Orthorhombic Al8P5As3 from first principles

This crystal was built from Al8P5Sb3 (Amm2; itself made from AlP by substitution) by replacing Sb by As.

How was it computed?
Structure relaxed by HSE06 in our DFT code. Relaxed separately: r2SCAN (our DFT code) and the machine-learned potential PET-OMat-S.

Computing times, on virtual CPUs of a shared AMD EPYC server
Method | k-points | One run
HSE06 (our DFT code) | 4×2×2 | 1.7 min on 1 CPU
r2SCAN (our DFT code) | 6×3×3 | 71 s on 1 CPU
mTASK (VASP) | 6×3×3 | not given
mBJ (VASP) | 6×3×3 | not given
DD-r2SCANH (our DFT code) | 3×2×2 | 96 s on 1 CPU
PET-OMat-S | n/a | under 1 s on 1 CPU
One run is the wall time to compute the 16-atom cell from scratch, at fixed geometry with those k-points, plus any analysis of its bands, orbitals and charges, which differs between methods. One run of DD-r2SCANH (our DFT code) leaves out the run for its permittivity. Semilocal runs correct the energies, forces and stresses of HSE06 (our DFT code) for a coarse k-mesh, and a single run's time leaves them out.

The formation energy's elemental references include orthorhombic P. The HSE06 k-mesh is coarse, which can put its gap about 0.05 eV off.

Where are the atoms?
data_Al8P5As3
_symmetry_space_group_name_H-M 'Amm2'
_symmetry_Int_Tables_number 38
_cell_length_a 3.926
_cell_length_b 7.853
_cell_length_c 22.202
_cell_angle_alpha 90
_cell_angle_beta 90
_cell_angle_gamma 90
loop_
_atom_site_label
_atom_site_fract_x
_atom_site_fract_y
_atom_site_fract_z
Al1 0 0 0.0035
Al2 0.5 0.2442 0.1278
Al3 0 0 0.7484
Al4 0.5 0.252 0.3712
Al5 0 0 0.4998
Al6 0 0 0.2504
P1 0.5 0 0.0647
P2 0 0.2475 0.1886
P3 0.5 0 0.8093
P4 0.5 0 0.3113
As1 0 0.2531 0.4364
As2 0.5 0 0.5648

What does the calculation predict?
Property | Method and value
Band gap (eV) | HSE06 gives 2.06, r2SCAN gives 1.75
Formation energy (eV/atom) | HSE06 gives −0.690, r2SCAN gives −0.699, PET-OMat-S gives −0.567
Volume per atom (Å³) | HSE06 gives 21.39, r2SCAN gives 21.39, PET-OMat-S gives 21.83
Bulk modulus (GPa) | HSE06 gives 85, r2SCAN gives 85, PET-OMat-S gives 76

mTASK in the program VASP disagrees on the band gap, giving 2.58 eV.

What is known of its stability?
At 0 K, PBEsol in our DFT code finds no imaginary vibration at the zone centre.